Relaxed structures: CaZn2TeO6

In CaZn2TeO6, a fraction x of the Zn atoms was replaced by Cd. Every composition used one cell of 10 atoms with 2 of these sites, and the atoms and the lattice relaxed.

CaZn2TeO6 (R3), relaxed in CAM-B3LYP (VASP):
{"group": "R3", "cell": {"a": 5.344, "c": 14.451}, "sites": [["Ca", "3a", 0, 0, 0.002], ["O", "9b", 0.0327, 0.3586, 0.1071], ["O", "9b", 0.0618, 0.6845, 0.2602], ["Te", "3a", 0, 0, 0.5108], ["Zn", "3a", 0, 0, 0.2239], ["Zn", "3a", 0, 0, 0.7306]]}

CaZnCdTeO6 (R3), relaxed in r2SCAN (GPAW):
{"group": "R3", "cell": {"a": 5.514, "c": 14.098}, "sites": [["Ca", "3a", 0, 0, 0.0049], ["Cd", "3a", 0, 0, 0.2338], ["O", "9b", 0.0159, 0.7397, 0.5956], ["O", "9b", 0.0388, 0.3679, 0.1034], ["Te", "3a", 0, 0, 0.5087], ["Zn", "3a", 0, 0, 0.725]]}

CaZnCdTeO6 (R3), relaxed in CAM-B3LYP (VASP):
{"group": "R3", "cell": {"a": 5.519, "c": 14.208}, "sites": [["Ca", "3a", 0, 0, 0.0045], ["Cd", "3a", 0, 0, 0.2327], ["O", "9b", 0.0146, 0.7394, 0.5952], ["O", "9b", 0.0393, 0.3683, 0.1042], ["Te", "3a", 0, 0, 0.5089], ["Zn", "3a", 0, 0, 0.725]]}

CaCd2TeO6 (R3), relaxed in r2SCAN (GPAW):
{"group": "R3", "cell": {"a": 5.589, "c": 14.483}, "sites": [["Ca", "3a", 0, 0, 0.0032], ["Cd", "3a", 0, 0, 0.2255], ["Cd", "3a", 0, 0, 0.7312], ["O", "9b", 0.0213, 0.7394, 0.5931], ["O", "9b", 0.0654, 0.3596, 0.1064], ["Te", "3a", 0, 0, 0.511]]}

CaCd2TeO6 (R3), relaxed in HSE06 (VASP):
{"group": "R3", "cell": {"a": 5.596, "c": 14.593}, "sites": [["Ca", "3a", 0, 0, 0.9974], ["Cd", "3a", 0, 0, 0.2698], ["Cd", "3a", 0, 0, 0.776], ["O", "9b", 0.0265, 0.3983, 0.2261], ["O", "9b", 0.0727, 0.6873, 0.0736], ["Te", "3a", 0, 0, 0.4886]]}
